Relaxed structures: Pb6STe5

In Pb6STe5, one Pb atom in 24 (site 2 of 3) was replaced by Cu, Sb or Bi. All runs used one cell of 48 atoms, in which the atoms and the lattice relaxed.

Pb6STe5 (P-3m1), relaxed in r2SCAN:
{"group": "P-3m1", "cell": {"a": 4.554, "c": 22.303}, "sites": [["Pb", "2c", 0, 0, 0.258], ["Pb", "2d", "1/3", "2/3", 0.4304], ["Pb", "2d", "1/3", "2/3", 0.914], ["S", "1b", 0, 0, 0.5], ["Te", "1a", 0, 0, 0], ["Te", "2d", "1/3", "2/3", 0.1718], ["Te", "2d", "1/3", "2/3", 0.6561]]}

Cu substituting for Pb (site 2 of 3) in Pb6STe5 (P-3m1), 1 in 24, relaxed in r2SCAN:
{"group": "P3m1", "cell": {"a": 9.037, "c": 22.483}, "sites": [["Cu", "1a", 0, 0, 0.6738], ["Pb", "1a", 0, 0, 0.2566], ["Pb", "1b", "1/3", "2/3", 0.0826], ["Pb", "1b", "1/3", "2/3", 0.5698], ["Pb", "1c", "2/3", "1/3", 0.4299], ["Pb", "1c", "2/3", "1/3", 0.9058], ["Pb", "3d", 0.0007, 0.5003, 0.2571], ["Pb", "3d", 0.1647, 0.3293, 0.9114], ["Pb", "3d", 0.167, 0.3341, 0.4302], ["Pb", "3d", 0.3323, 0.1661, 0.5704], ["Pb", "3d", 0.3357, 0.1678, 0.0841], ["Pb", "3d", 0.5016, 0.0031, 0.7431], ["S", "1a", 0, 0, 0.5044], ["S", "3d", 0.0036, 0.5018, 0.5045], ["Te", "1a", 0, 0, 0.0031], ["Te", "1b", "1/3", "2/3", 0.3473], ["Te", "1b", "1/3", "2/3", 0.8314], ["Te", "1c", "2/3", "1/3", 0.1751], ["Te", "1c", "2/3", "1/3", 0.6597], ["Te", "3d", 0.0003, 0.5001, 0.0035], ["Te", "3d", 0.1628, 0.3255, 0.6622], ["Te", "3d", 0.1664, 0.3328, 0.1756], ["Te", "3d", 0.3298, 0.1649, 0.8304], ["Te", "3d", 0.3346, 0.1673, 0.3477]]}

Cu substituting for Pb (site 2 of 3) in Pb6STe5 (P-3m1), 1 in 24, relaxed in PBEsol:
{"group": "P3m1", "cell": {"a": 8.919, "c": 22.085}, "sites": [["Cu", "1a", 0, 0, 0.6697], ["Pb", "1a", 0, 0, 0.2579], ["Pb", "1b", "1/3", "2/3", 0.0827], ["Pb", "1b", "1/3", "2/3", 0.5704], ["Pb", "1c", "2/3", "1/3", 0.4323], ["Pb", "1c", "2/3", "1/3", 0.9043], ["Pb", "3d", 0.0012, 0.5006, 0.2588], ["Pb", "3d", 0.1652, 0.3304, 0.9141], ["Pb", "3d", 0.1666, 0.3331, 0.4322], ["Pb", "3d", 0.3328, 0.1664, 0.5719], ["Pb", "3d", 0.3359, 0.1679, 0.0861], ["Pb", "3d", 0.5022, 0.0043, 0.7458], ["S", "1a", 0, 0, 0.5025], ["S", "3d", 0.0026, 0.5013, 0.5025], ["Te", "1a", 0, 0, 0.0024], ["Te", "1b", "1/3", "2/3", 0.3465], ["Te", "1b", "1/3", "2/3", 0.8305], ["Te", "1c", "2/3", "1/3", 0.1743], ["Te", "1c", "2/3", "1/3", 0.6586], ["Te", "3d", 0.1641, 0.3282, 0.6612], ["Te", "3d", 0.1668, 0.3335, 0.1738], ["Te", "3d", 0.3238, 0.1619, 0.8285], ["Te", "3d", 0.3344, 0.1672, 0.3464], ["Te", "3d", 0.5012, 0.0024, 0.0014]]}

Sb substituting for Pb (site 2 of 3) in Pb6STe5 (P-3m1), 1 in 24, relaxed in r2SCAN:
{"group": "P3m1", "cell": {"a": 9.11, "c": 22.237}, "sites": [["Pb", "1a", 0, 0, 0.2567], ["Pb", "1b", "1/3", "2/3", 0.0856], ["Pb", "1b", "1/3", "2/3", 0.5685], ["Pb", "1c", "2/3", "1/3", 0.4281], ["Pb", "1c", "2/3", "1/3", 0.914], ["Pb", "3d", 0.1665, 0.333, 0.9139], ["Pb", "3d", 0.1673, 0.3346, 0.4312], ["Pb", "3d", 0.3327, 0.1663, 0.5696], ["Pb", "3d", 0.3333, 0.1667, 0.0863], ["Pb", "3d", 0.5002, 0.0003, 0.2585], ["Pb", "3d", 0.5005, 0.0009, 0.7424], ["S", "1a", 0, 0, 0.4999], ["S", "3d", 0.0142, 0.5071, 0.5023], ["Sb", "1a", 0, 0, 0.741], ["Te", "1a", 0, 0, 0.9996], ["Te", "1b", "1/3", "2/3", 0.3432], ["Te", "1b", "1/3", "2/3", 0.8277], ["Te", "1c", "2/3", "1/3", 0.1711], ["Te", "1c", "2/3", "1/3", 0.6552], ["Te", "3d", 0.1589, 0.3177, 0.6597], ["Te", "3d", 0.1669, 0.3338, 0.1714], ["Te", "3d", 0.3234, 0.1617, 0.8248], ["Te", "3d", 0.3359, 0.1679, 0.3448], ["Te", "3d", 0.5014, 0.0028, 0.9982]]}

Sb substituting for Pb (site 2 of 3) in Pb6STe5 (P-3m1), 1 in 24, relaxed in PBEsol:
{"group": "P3m1", "cell": {"a": 8.976, "c": 21.949}, "sites": [["Pb", "1a", 0, 0, 0.2582], ["Pb", "1b", "1/3", "2/3", 0.0862], ["Pb", "1b", "1/3", "2/3", 0.57], ["Pb", "1c", "2/3", "1/3", 0.4308], ["Pb", "1c", "2/3", "1/3", 0.9139], ["Pb", "3d", 0.1669, 0.3338, 0.914], ["Pb", "3d", 0.1671, 0.3342, 0.4314], ["Pb", "3d", 0.3325, 0.1663, 0.0865], ["Pb", "3d", 0.3331, 0.1666, 0.5688], ["Pb", "3d", 0.5001, 0.0002, 0.7416], ["Pb", "3d", 0.5004, 0.0008, 0.2587], ["S", "1a", 0, 0, 0.4996], ["S", "3d", 0.0088, 0.5044, 0.5019], ["Sb", "1a", 0, 0, 0.7425], ["Te", "1a", 0, 0, 0.9996], ["Te", "1b", "1/3", "2/3", 0.3435], ["Te", "1b", "1/3", "2/3", 0.8277], ["Te", "1c", "2/3", "1/3", 0.1712], ["Te", "1c", "2/3", "1/3", 0.6551], ["Te", "3d", 0.1602, 0.3204, 0.6588], ["Te", "3d", 0.1669, 0.3339, 0.1715], ["Te", "3d", 0.3227, 0.1614, 0.8245], ["Te", "3d", 0.3349, 0.1675, 0.3449], ["Te", "3d", 0.5015, 0.003, 0.9982]]}

Bi substituting for Pb (site 2 of 3) in Pb6STe5 (P-3m1), 1 in 24, relaxed in r2SCAN:
{"group": "P3m1", "cell": {"a": 9.113, "c": 22.284}, "sites": [["Bi", "1a", 0, 0, 0.7427], ["Pb", "1a", 0, 0, 0.2584], ["Pb", "1b", "1/3", "2/3", 0.0878], ["Pb", "1b", "1/3", "2/3", 0.5676], ["Pb", "1c", "2/3", "1/3", 0.4294], ["Pb", "1c", "2/3", "1/3", 0.9176], ["Pb", "3d", 0.0001, 0.5001, 0.7421], ["Pb", "3d", 0.1669, 0.3337, 0.4312], ["Pb", "3d", 0.1669, 0.3338, 0.9146], ["Pb", "3d", 0.3325, 0.1662, 0.0871], ["Pb", "3d", 0.3335, 0.1667, 0.5696], ["Pb", "3d", 0.5003, 0.0006, 0.2591], ["S", "1a", 0, 0, 0.499], ["S", "3d", 0.0097, 0.5048, 0.5007], ["Te", "1a", 0, 0, 0.9992], ["Te", "1b", "1/3", "2/3", 0.3427], ["Te", "1b", "1/3", "2/3", 0.8273], ["Te", "1c", "2/3", "1/3", 0.1707], ["Te", "1c", "2/3", "1/3", 0.6548], ["Te", "3d", 0.1622, 0.3245, 0.6575], ["Te", "3d", 0.1666, 0.3332, 0.1713], ["Te", "3d", 0.3273, 0.1636, 0.8253], ["Te", "3d", 0.3354, 0.1677, 0.3441], ["Te", "3d", 0.5007, 0.0014, 0.9985]]}

Bi substituting for Pb (site 2 of 3) in Pb6STe5 (P-3m1), 1 in 24, relaxed in PBEsol:
{"group": "P3m1", "cell": {"a": 8.982, "c": 21.992}, "sites": [["Bi", "1a", 0, 0, 0.7423], ["Pb", "1a", 0, 0, 0.2586], ["Pb", "1b", "1/3", "2/3", 0.0874], ["Pb", "1b", "1/3", "2/3", 0.5678], ["Pb", "1c", "2/3", "1/3", 0.4306], ["Pb", "1c", "2/3", "1/3", 0.9164], ["Pb", "3d", 0.1667, 0.3333, 0.4309], ["Pb", "3d", 0.1671, 0.3342, 0.9143], ["Pb", "3d", 0.3323, 0.1661, 0.0866], ["Pb", "3d", 0.3338, 0.1669, 0.5685], ["Pb", "3d", 0.5001, 0.0002, 0.7416], ["Pb", "3d", 0.5003, 0.0006, 0.2586], ["S", "1a", 0, 0, 0.4995], ["S", "3d", 0.0063, 0.5032, 0.501], ["Te", "1a", 0, 0, 0.9997], ["Te", "1b", "1/3", "2/3", 0.3436], ["Te", "1b", "1/3", "2/3", 0.8278], ["Te", "1c", "2/3", "1/3", 0.1713], ["Te", "1c", "2/3", "1/3", 0.6551], ["Te", "3d", 0.1631, 0.3262, 0.6573], ["Te", "3d", 0.1666, 0.3333, 0.1717], ["Te", "3d", 0.3283, 0.1641, 0.8259], ["Te", "3d", 0.3348, 0.1674, 0.3446], ["Te", "3d", 0.5006, 0.0011, 0.999]]}
